Relaxed structures: Si3N4

In Si3N4, one Si atom in 12 (site 1 of 2) was replaced by Al, V or Ga. All runs used one cell of 28 atoms, in which the atoms and the lattice relaxed.

Al substituting for Si (site 1 of 2) in Si3N4 (P31c), 1 in 12, spin-polarized, relaxed in PBE (VASP):
28
Lattice="0.0242 0.0039 5.6677 7.8702 -0.0126 0.0332 3.9242 6.8003 0.0212" pbc="T T T"
N 7.953 4.552 0.81
Al 6.26 3.879 1.125
Si 8.099 6.234 1.146
Si 9.256 3.485 1.159
N 6.698 2.083 1.363
N 10.56 4.652 1.39
N 6.417 6.744 1.361
N 9.06 2.643 2.705
N 8.913 6.496 2.696
Si 7.564 1.716 2.793
N 5.639 4.478 2.761
Si 10.456 5.653 2.815
Si 5.6 6.184 2.824
N 3.943 6.794 2.82
N 3.941 2.271 3.637
Si 4.179 0.573 3.96
Si 2.349 2.927 3.959
Si 5.304 3.323 3.975
N 2.511 0.059 4.173
N 6.602 2.127 4.187
N 10.537 4.63 4.212
N 4.993 0.328 5.507
N 1.749 2.344 5.516
N 5.051 4.139 5.47
Si 1.689 0.59 5.622
Si 6.551 1.132 5.634
Si 3.622 5.061 5.597
N 3.951 6.795 5.608

V substituting for Si (site 1 of 2) in Si3N4 (P31c), 1 in 12, spin-polarized, relaxed in PBE (VASP):
28
Lattice="0.0258 0.0002 5.703 7.8888 -0.0039 0.0356 3.941 6.7656 0.018" pbc="T T T"
N 8.05 4.535 0.791
V 6.32 3.959 1.117
Si 9.331 3.443 1.183
Si 8.153 6.224 1.164
N 6.43 6.623 1.339
N 6.723 2.134 1.376
N 2.721 4.629 1.372
N 9.09 2.622 2.729
N 8.952 6.474 2.715
Si 7.586 1.714 2.831
N 5.621 4.445 2.78
Si 10.503 5.632 2.833
Si 5.599 6.175 2.84
N 3.956 6.764 2.826
N 3.931 2.24 3.649
Si 4.185 0.557 3.996
Si 2.351 2.903 3.995
Si 5.283 3.271 4
N 2.521 0.024 4.198
N 6.615 2.137 4.214
N 10.55 4.615 4.241
N 5.032 4.122 5.482
N 5.008 0.354 5.556
Si 1.678 0.549 5.644
N 1.772 2.302 5.559
Si 3.602 5.064 5.624
N 7.904 0.005 5.661
Si 6.578 1.15 5.662

Ga substituting for Si (site 1 of 2) in Si3N4 (P31c), 1 in 12, spin-polarized, relaxed in PBE (VASP):
28
Lattice="0.0301 0.0131 5.6829 7.8765 -0.0164 0.0413 3.9241 6.8211 0.0362" pbc="T T T"
N 7.995 4.582 0.82
Ga 6.254 3.885 1.135
Si 9.274 3.491 1.182
Si 8.107 6.265 1.172
N 6.725 2.047 1.374
N 10.573 4.668 1.415
N 6.424 6.774 1.389
N 9.071 2.651 2.729
N 8.921 6.523 2.724
Si 7.58 1.715 2.814
N 5.634 4.512 2.815
Si 10.465 5.674 2.841
N 3.946 6.818 2.848
Si 5.606 6.218 2.856
N 3.941 2.279 3.646
Si 4.185 0.582 3.976
Si 2.351 2.943 3.98
Si 5.304 3.325 3.991
N 2.518 0.068 4.194
N 6.607 2.134 4.201
N 10.535 4.647 4.239
N 5.003 0.343 5.524
N 1.758 2.359 5.542
N 5.019 4.149 5.47
Si 1.698 0.601 5.646
Si 6.567 1.133 5.646
Si 3.612 5.094 5.614
N 3.96 6.822 5.631
